Relaxed structures: RuRh2Pt

In RuRh2Pt, every Ru atom was replaced by Cu, Pd or Ir. Each began in the structure of RuRh2Pt, and the atoms and the lattice relaxed within its symmetry.

RuRh2Pt (I-4m2), relaxed in TM (VASP):
{"group": "I-4m2", "cell": {"a": 3.812, "c": 7.691}, "sites": [["Pt", "2c", 0, 0.5, 0.25], ["Rh", "2b", 0, 0, 0.5], ["Rh", "2d", 0, 0.5, 0.75], ["Ru", "2a", 0, 0, 0]]}

CuRh2Pt (I-4m2), relaxed in PBEsol (our DFT code):
{"group": "I-4m2", "cell": {"a": 3.781, "c": 7.502}, "sites": [["Cu", "2a", 0, 0, 0], ["Pt", "2c", 0, 0.5, 0.25], ["Rh", "2b", 0, 0, 0.5], ["Rh", "2d", 0, 0.5, 0.75]]}

CuRh2Pt (I-4m2), relaxed in TM (VASP):
{"group": "I-4m2", "cell": {"a": 3.793, "c": 7.521}, "sites": [["Cu", "2a", 0, 0, 0], ["Pt", "2c", 0, 0.5, 0.25], ["Rh", "2b", 0, 0, 0.5], ["Rh", "2d", 0, 0.5, 0.75]]}

CuRh2Pt (I-4m2), relaxed in r2SCAN+SOC (our DFT code):
{"group": "I-4m2", "cell": {"a": 3.8, "c": 7.545}, "sites": [["Cu", "2a", 0, 0, 0], ["Pt", "2c", 0, 0.5, 0.25], ["Rh", "2b", 0, 0, 0.5], ["Rh", "2d", 0, 0.5, 0.75]]}

PdRh2Pt (I-4m2), relaxed in PBEsol (our DFT code):
{"group": "I-4m2", "cell": {"a": 3.836, "c": 7.678}, "sites": [["Pd", "2a", 0, 0, 0], ["Pt", "2c", 0, 0.5, 0.25], ["Rh", "2b", 0, 0, 0.5], ["Rh", "2d", 0, 0.5, 0.75]]}

PdRh2Pt (I-4m2), relaxed in TM (VASP):
{"group": "I-4m2", "cell": {"a": 3.85, "c": 7.706}, "sites": [["Pd", "2a", 0, 0, 0], ["Pt", "2c", 0, 0.5, 0.25], ["Rh", "2b", 0, 0, 0.5], ["Rh", "2d", 0, 0.5, 0.75]]}

PdRh2Pt (I-4m2), relaxed in r2SCAN+SOC (our DFT code):
{"group": "I-4m2", "cell": {"a": 3.859, "c": 7.725}, "sites": [["Pd", "2a", 0, 0, 0], ["Pt", "2c", 0, 0.5, 0.25], ["Rh", "2b", 0, 0, 0.5], ["Rh", "2d", 0, 0.5, 0.75]]}

IrRh2Pt (I-4m2), relaxed in PBEsol (our DFT code):
{"group": "I-4m2", "cell": {"a": 3.823, "c": 7.659}, "sites": [["Ir", "2a", 0, 0, 0], ["Pt", "2c", 0, 0.5, 0.25], ["Rh", "2b", 0, 0, 0.5], ["Rh", "2d", 0, 0.5, 0.75]]}

IrRh2Pt (I-4m2), relaxed in TM (VASP):
{"group": "I-4m2", "cell": {"a": 3.835, "c": 7.677}, "sites": [["Ir", "2a", 0, 0, 0], ["Pt", "2c", 0, 0.5, 0.25], ["Rh", "2b", 0, 0, 0.5], ["Rh", "2d", 0, 0.5, 0.75]]}

IrRh2Pt (I-4m2), relaxed in r2SCAN+SOC (our DFT code):
{"group": "I-4m2", "cell": {"a": 3.843, "c": 7.698}, "sites": [["Ir", "2a", 0, 0, 0], ["Pt", "2c", 0, 0.5, 0.25], ["Rh", "2b", 0, 0, 0.5], ["Rh", "2d", 0, 0.5, 0.75]]}
